Relaxed structures: PuNi3

In PuNi3, every Ni atom was replaced by Fe, Co or Pd. Each began in the structure of PuNi3, and the atoms and the lattice relaxed within its symmetry.

PuCo3 (R-3m), spin-polarized, relaxed in PBEsol (doubtful):
{"group": "R-3m", "cell": {"a": 4.809, "c": 23.956}, "sites": [["Co", "3b", 0, 0, 0.5], ["Co", "6c", 0, 0, 0.3336], ["Co", "18h", 0.001, 0.5005, 0.918], ["Pu", "3a", 0, 0, 0], ["Pu", "6c", 0, 0, 0.1405]]}

PuCo3 (R-3m), spin-polarized, relaxed in rVV10 (doubtful):
{"group": "R-3m", "cell": {"a": 4.952, "c": 24.501}, "sites": [["Co", "3b", 0, 0, 0.5], ["Co", "6c", 0, 0, 0.3335], ["Co", "18h", 0.0008, 0.5004, 0.9185], ["Pu", "3a", 0, 0, 0], ["Pu", "6c", 0, 0, 0.1401]]}
